Crystal record: TiTaCo4Ag2 (P-4m2)

TiTaCo4Ag2 was built from TiNbCo4Ag2 (P-4m2; itself made from TiCo3 by substitution) by replacing Nb by Ta.

We optimised the atoms and lattice with plane-wave PBEsol in VASP, keeping the symmetry. We then ran TM (VASP) on the result. For comparison we relaxed it with the machine-learned potential MACE-MPA-0 and LDA (our DFT code).

Computing times, on virtual CPUs of a shared AMD EPYC server
Method | k-points | One run
PBEsol (VASP) | 10×10×5 | not given
LDA (our DFT code) | 10×10×5 | 2.4 min on 2 CPUs
TM (VASP) | 10×10×5 | not given
r2SCAN (Quantum ESPRESSO) | 10×10×5 | not given
MACE-MPA-0 | n/a | under 1 s on 1 CPU
PBEsol+DMFT (w2dynamics) | 12×12×6 | not given
One run is the wall time to compute the 8-atom cell from scratch, at fixed geometry with those k-points, plus any analysis of its bands, orbitals and charges, which differs between methods. DMFT's k-points and times are for primitive cells, which can have fewer atoms, and one run covers its bands and all the iterations of its loop.

TM is Tao and Mo's meta-GGA, which comes from an expansion of the density matrix. The density of states is a broadened average over interpolated bands, and can be 20% or more from the value at the Fermi level itself. The spins were started parallel, and another order may lie lower.

data_TiTaCo4Ag2
_symmetry_space_group_name_H-M 'P-4m2'
_symmetry_Int_Tables_number 115
_cell_length_a 3.64
_cell_length_b 3.64
_cell_length_c 7.788
_cell_angle_alpha 90
_cell_angle_beta 90
_cell_angle_gamma 90
loop_
_atom_site_label
_atom_site_fract_x
_atom_site_fract_y
_atom_site_fract_z
Ti1 0 0 0
Co1 0.5 0.5 0
Co2 0 0.5 0.2534
Co3 0.5 0.5 0.5
Ta1 0 0 0.5
Ag1 0.5 0 0.2439

At 0 K, MACE-MPA-0 finds no imaginary vibration in a supercell of 32 atoms. In PBEsol it is unstable against its elements.

Property | Method and value
Formation energy (eV/atom) | PBEsol gives 0.041, MACE-MPA-0 gives 0.117, LDA gives −0.002
Spin moment per atom (μB) | PBEsol gives 0.09, TM gives 0.10, LDA gives 0.05
Volume per atom (Å³) | PBEsol gives 12.90, MACE-MPA-0 gives 13.60, LDA gives 12.53
Bulk modulus (GPa) | MACE-MPA-0 gives 173
Density of states at E_F (states/eV per atom) | PBEsol gives 0.61, TM gives 0.47, LDA gives 0.73

It has no band gap in PBEsol, and the states at the Fermi level are mainly Co d. The hybrid HSE06 in our DFT code has no result, as its electronic state failed the program's own checks. Dynamical mean-field theory (PBEsol+DMFT in w2dynamics; U = 7.3 eV and J = 0.88 eV on Co d; U = 3.7 eV and J = 0.57 eV on Ti d) describes the paramagnet at 600 K. Such results depend on U and J. The paramagnet is a Fermi liquid. It has a mass enhancement of 1.6 and no large unscreened d moment.